InPO4 (C2221)

InPO4 was built from InPO4 (I41/amd) by relaxing it anew from a structure of space group C2221.

The geometry is from PBEsol (VASP, 520 eV cutoff) under symmetry constraints. Single-point runs followed with the hybrid HSE06 (VASP). Values from the machine-learned potential SevenNet-0+D3(BJ) follow a separate relaxation.

Computing times, on virtual CPUs of a shared Intel Xeon server
Method | k-points | One run
PBEsol (VASP) | 5×5×3 | 2.1 min on 1 CPU
HSE06 (VASP) | 3×3×2 | 6.4 min on 4 CPUs
HSE12s (VASP) | 3×3×2 | 6.2 min on 4 CPUs
HSE06+BSE (VASP) | 6×6×4 | 36 min on 16 CPUs
SevenNet-0+D3(BJ) | n/a | under 1 s on 1 CPU
One run is the wall time to compute the 12-atom cell from scratch, at fixed geometry with those k-points, plus any analysis of its bands, orbitals and charges, which differs between methods. The time of a method with +BSE in its name includes its semilocal bands and screening, but not the run whose gap it borrows.

The formation energy's elemental references include orthorhombic P.

The crystal is orthorhombic (C2221). Its primitive cell in POSCAR format:
InPO4
1.0
3.4238 -3.6238 0
3.4238 3.6238 0
0 0 7.5095
O P In
8 2 2
Direct
0.71 0.3592 0.9845
0.29 0.6408 0.4845
0.3592 0.71 0.0155
0.6408 0.29 0.5155
0.2068 0.2227 0.6732
0.7932 0.7773 0.1732
0.2227 0.2068 0.3268
0.7773 0.7932 0.8268
0.3373 0.3373 0.5
0.6627 0.6627 0
0.812 0.188 0.75
0.188 0.812 0.25

Property | Method and value
Band gap (eV) | PBEsol gives 3.18, HSE06 gives 5.02
Formation energy (eV/atom) | PBEsol gives −2.022, SevenNet-0+D3(BJ) gives −2.011
Volume per atom (Å³) | PBEsol gives 15.53, SevenNet-0+D3(BJ) gives 15.10
Mean static permittivity | PBEsol gives 5.7

In PBEsol the gap is indirect; the valence edge is mainly O p; the conduction edge is mainly In s, O s and O p. N12 in the program VASP disagrees on the volume per atom, giving 17.70 Å³. r2SCAN in the program GPAW has no result, as its relaxation didn't settle in 14 steps. Excitons were added by the Bethe-Salpeter equation (HSE06+BSE, in VASP), on PBEsol bands moved rigidly to the gap of HSE06. In tests, such excitons' binding energies lay up to 35% above those of published calculations. The ions are held still. In a polar crystal their screening weakens the real binding, at times severalfold if it is well under 1 eV. The equation's k-mesh and limited bands can put its refractive index 5% off, or 10% near the absorption edge. HSE06's gap is often 1 to 3 eV too narrow in a wide-gap crystal, and about 1 eV in a thin film, which puts the excitons too low by as much, and an index up to 15% too high. In HSE06+BSE, the lowest direct exciton's binding energy is 1.05 eV and the mean refractive index at 589 nm is 1.72. The binding energy counts from the smallest direct gap, and that exciton is dark or weak.

A sample of this composition has been made, with a cell that fits Cmcm (quoted by Aviles-Coronado et al., 2026).

At 0 K, PBEsol finds no imaginary vibration at the zone centre. In PBEsol another structure, of space group I41/amd, lies 53 meV/atom lower.